Orthorhombic Eu2OI2 from first principles

The starting structure is Materials Project mp-558258.

VASP relaxed the atoms and the lattice in PBE+U, with PBE PAW potentials (O, I, Eu), a 520 eV cutoff, Gaussian smearing of 0.05 eV, U = 6 eV on Eu f and 5×5×5 k-points along the computed cell's own vectors. The spins are collinear and spin–orbit coupling is left out, so no moment has an orbital part. An atom's moment is the part within a sphere round it, so the atoms' moments needn't add up to the cell's. In a test, a search of spin orders like the one below ended with antiparallel spins for three in four known antiferromagnets, and with parallel ones for seven in eight ferromagnets.

Computing times, on virtual CPUs of a shared server
Method | k-points | Work | Runs | Total CPU time
PBE+U (VASP) | 5×5×5 | 1 cell of 10 atoms, relaxed | 14 | 30 h
A total includes any relaxation, mostly from another method's geometry, and further runs for band edges, spin states, other properties or references, whose cells and meshes can differ.

The PBE+U formation energy is against the pure elements, each relaxed by the same method. It includes the fitted corrections of Wang et al. (2021) that the Materials Project uses: −0.687 eV for each O and −0.379 eV for each I. In a test on known compounds, such values lay typically 0.05 eV per atom from measured enthalpies, and over 0.18 in one case of ten. It doesn't show whether the crystal is stable against other compounds.

The crystal is orthorhombic, Ibam (No. 72), with a = 7.718 Å, b = 12.900 Å, c = 6.492 Å. These and the sites are of the conventional cell, and the computed one has 10 atoms.

Element | Site | Position | Spin moment in PBE+U (μB)
O | 4b | 0, 1/2, 1/4 | −0.08
I | 8j | 0.1464, 0.1489, 0 | −0.02
Eu | 8j | 0.1724, 0.4112, 0 | 6.74

Net spin moment of the 10-atom cell: PBE+U gives 28.00 μB
Formation energy: PBE+U gives −2.424 eV/atom
Volume: PBE+U gives 32.32 Å³ per atom

In PBE+U the state given has parallel spins, and a gap at the computed k-points. Its spins started with sizes of 7 μB on Eu. The crystal was first relaxed from a start with parallel spins, and two other patterns of signs were then tried at that geometry. The first state is the one given. The nearest other had antiparallel spins that cancel, and lay 2 meV per atom of Eu above it. So small a difference leaves the true order open. The relaxation kept the symmetry of the atoms and their starting spins. Any distortions of under 0.02 Å were then averaged out.

The measured lattice constant c is 6.4893 Å (Hammerich et al., 2006), while PBE+U gives 6.492 Å. The measured lattice constant a is 7.4285 Å (Hammerich et al., 2006), while PBE+U gives 7.718 Å. The measured lattice constant b is 13.071 Å (Hammerich et al., 2006), while PBE+U gives 12.900 Å.